InSc3STe5 (Cm)

InSc3STe5 was modelled from InSb3STe5 (Cm; itself made from Sb2Te3 by substitution) by replacing Sb by Sc.

Method
We optimised the atoms and lattice with plane-wave r2SCAN+rVV10, keeping the symmetry. We then ran the hybrid HSE06 on the result. For comparison we relaxed it with rVV10.

Computing times, on virtual CPUs of a shared AMD EPYC server
Method | k-points | One run
r2SCAN+rVV10 | 6×4×6 | 80 s on 2 CPUs
rVV10 | 6×4×6 | 1.7 min on 1 CPU
r2SCAN | 6×4×6 | 90 s on 1 CPU
DD-r2SCANH | 3×2×3 | 76 s on 2 CPUs
HSE06 | 4×2×4 | 1.9 min on 2 CPUs
One run is the wall time to compute the 10-atom cell from scratch, at fixed geometry with those k-points, plus any analysis of its bands, orbitals and charges, which differs between methods. One run of DD-r2SCANH leaves out the run for its permittivity. Semilocal runs correct the energies, forces and stresses of HSE06 for a coarse k-mesh, and a single run's time leaves them out.

An atom moved by 1.1 Å as the cell relaxed, so its bonds may not be those that it was built with. Spin-orbit coupling is left out of the properties listed below, though the crystal holds Te. The formation energy's elemental references include the S8 molecule. The HSE06 k-mesh is coarse, which can put its gap about 0.05 eV off.

Structure
data_InSc3STe5
_symmetry_space_group_name_H-M 'Cm'
_symmetry_Int_Tables_number 8
_cell_length_a 20.633
_cell_length_b 4.149
_cell_length_c 7.023
_cell_angle_alpha 90
_cell_angle_beta 91.97
_cell_angle_gamma 90
loop_
_atom_site_label
_atom_site_fract_x
_atom_site_fract_y
_atom_site_fract_z
S1 0.021 0 0.0541
In1 0.3718 0 0.726
Sc1 0.0912 0 0.7462
Sc2 0.5889 0 0.206
Sc3 0.9309 0 0.2814
Te1 0.8143 0 0.5252
Te2 0.6715 0 0.8973
Te3 0.3525 0 0.1072
Te4 0.1603 0 0.4051
Te5 0.4978 0 0.5513

Properties
Property | Method and value
Band gap (eV) | r2SCAN+rVV10 gives 0.45, HSE06 gives 0.81, rVV10 gives 0.08
Formation energy (eV/atom) | r2SCAN+rVV10 gives −1.258, rVV10 gives −1.043
Volume per atom (Å³) | r2SCAN+rVV10 gives 30.04, rVV10 gives 30.73
Bulk modulus (GPa) | r2SCAN+rVV10 gives 28, rVV10 gives 29

In r2SCAN+rVV10 the gap is indirect; the valence edge is mainly Te p; the conduction edge is mainly Sc d and In s.

Stability
At 0 K, rVV10 finds no imaginary vibration at the zone centre.